Relaxed structures: InBP2

The amount of S in InBP2 was varied, by putting it in place of one P atom (next to 3 B) in cells of 32 and 8 atoms. In each cell the atoms and the lattice relaxed.

S substituting for P (next to 3 B) in InBP2 (R3m), 6.25% S, relaxed in r2SCAN (doubtful: the result may have an error that comes from the set-up or the analysis):
32
Lattice="-3.7641 6.4314 -0.0784 -3.6873 -6.387 0.0001 0.1087 4.195 12.4541" pbc="T T T"
P -3.638 -1.957 0.205
S -5.328 0.948 0.225
P -1.968 0.935 0.205
P -3.66 4.242 0.302
In -5.414 0.996 2.631
In -3.612 -2.14 2.719
In -1.8 1.006 2.718
In -3.696 4.264 2.797
P -3.555 -4.336 3.824
P -5.473 -1.09 3.947
P -3.639 2.092 3.947
P -1.801 -1.089 4.041
In -3.689 8.516 6.252
In -5.468 -1.024 6.414
In -3.69 2.055 6.415
In -5.503 5.305 6.44
P -1.806 3.172 7.454
P -5.548 3.144 7.582
P -3.654 6.425 7.582
P -3.601 -0.05 7.694
B -1.761 3.145 9.384
B -5.554 3.168 9.542
B -3.677 6.419 9.541
B -3.661 -0.015 9.638
P -3.691 4.259 10.136
P -3.718 -2.277 10.174
P -5.498 1.045 10.176
P -1.732 1.165 10.174
B -1.614 2.022 11.942
B -0.715 3.579 11.942
B -5.482 1.037 12.116
B -3.654 4.239 12.148

S substituting for P (next to 3 B) in InBP2 (R3m), 6.25% S, relaxed in PBEsol (doubtful: the result may have an error that comes from the set-up or the analysis):
32
Lattice="-3.7406 6.3585 -0.0763 -3.6365 -6.2984 0.0005 0.0947 4.1433 12.4254" pbc="T T T"
P -3.612 -1.937 0.189
P -1.947 0.949 0.19
S -5.295 0.958 0.173
P -3.625 4.193 0.293
In -5.361 0.99 2.576
In -3.596 -2.104 2.695
In -1.797 1.02 2.696
In -3.705 4.235 2.776
P -3.496 -4.281 3.813
P -5.433 -1.06 3.941
P -3.623 2.082 3.941
P -1.81 -1.053 4.04
In -3.694 8.43 6.231
In -5.398 -0.981 6.397
In -3.667 2.016 6.398
In -5.435 5.235 6.427
P -1.811 3.145 7.458
P -5.504 3.095 7.587
P -3.616 6.366 7.587
P -3.534 -0.06 7.705
B -1.767 3.12 9.389
B -5.499 3.139 9.541
B -3.65 6.341 9.541
B -3.602 -0.021 9.645
P -3.652 4.207 10.109
P -3.664 -2.225 10.155
P -5.443 1.042 10.16
P -1.724 1.135 10.154
B -1.61 1.993 11.918
B -0.714 3.547 11.918
B -5.407 1.022 12.103
B -3.631 4.195 12.111

S substituting for P (next to 3 B) in InBP2 (R3m), 6.25% S, relaxed in HSE06 (doubtful: the result may have an error that comes from the set-up or the analysis):
32
Lattice="-3.7631 6.396 -0.0815 -3.6584 -6.3356 0.0003 0.1042 4.163 12.4425" pbc="T T T"
P -3.633 -1.942 0.2
P -1.964 0.948 0.199
S -5.308 0.955 0.214
P -3.655 4.222 0.293
In -5.398 1.002 2.61
In -3.601 -2.117 2.709
In -1.8 1.01 2.708
In -3.695 4.248 2.782
P -3.526 -4.304 3.824
P -5.447 -1.071 3.946
P -3.631 2.084 3.943
P -1.793 -1.077 4.037
In -3.698 8.467 6.245
In -5.437 -1.001 6.407
In -3.678 2.045 6.407
In -5.485 5.274 6.428
P -1.804 3.155 7.455
P -5.527 3.124 7.581
P -3.644 6.387 7.58
P -3.57 -0.049 7.692
B -1.767 3.129 9.386
B -5.53 3.156 9.541
B -3.67 6.377 9.54
B -3.627 -0.017 9.64
P -3.675 4.232 10.125
P -3.688 -2.247 10.162
P -5.472 1.047 10.165
P -1.727 1.151 10.162
B -1.614 2.013 11.926
B -0.723 3.558 11.924
B -5.444 1.03 12.106
B -3.642 4.214 12.132

S substituting for P (next to 3 B) in InBP2 (R3m), 25% S, relaxed in r2SCAN (doubtful: the result may have an error that comes from the set-up or the analysis):
8
Lattice="1.9275 -3.369 -0.0796 -1.9275 -3.369 -0.0796 1.9275 -1.4233 -12.1773" pbc="T T T"
S 1.911 -3.512 -11.91
In 1.911 -3.352 -9.427
P 1.911 -5.616 -8.455
In -0.016 -2.358 -5.848
P -0.016 -4.615 -4.867
B -0.016 -4.589 -2.914
P 1.911 -3.498 -2.329
B -0.016 -0.445 -0.378

S substituting for P (next to 3 B) in InBP2 (R3m), 25% S, relaxed in PBEsol (doubtful: the result may have an error that comes from the set-up or the analysis):
8
Lattice="1.8982 -3.3079 -0.0596 -1.8982 -3.3079 -0.0596 1.8982 -1.326 -12.1422" pbc="T T T"
S 1.882 -3.389 -11.906
In 1.882 -3.287 -9.429
P 1.882 -5.507 -8.404
In -0.016 -2.297 -5.837
P -0.016 -4.511 -4.802
B -0.016 -4.475 -2.855
P 1.882 -3.39 -2.289
B -0.016 -0.355 -0.342

S substituting for P (next to 3 B) in InBP2 (R3m), 25% S, relaxed in HSE06 (doubtful: the result may have an error that comes from the set-up or the analysis):
8
Lattice="1.9092 -3.354 -0.0761 -1.9092 -3.354 -0.0761 1.9092 -1.4048 -12.1651" pbc="T T T"
S 1.893 -3.488 -11.905
In 1.893 -3.344 -9.434
P 1.893 -5.592 -8.443
In -0.016 -2.35 -5.848
P -0.016 -4.591 -4.853
B -0.016 -4.548 -2.902
P 1.893 -3.477 -2.314
B -0.016 -0.427 -0.36
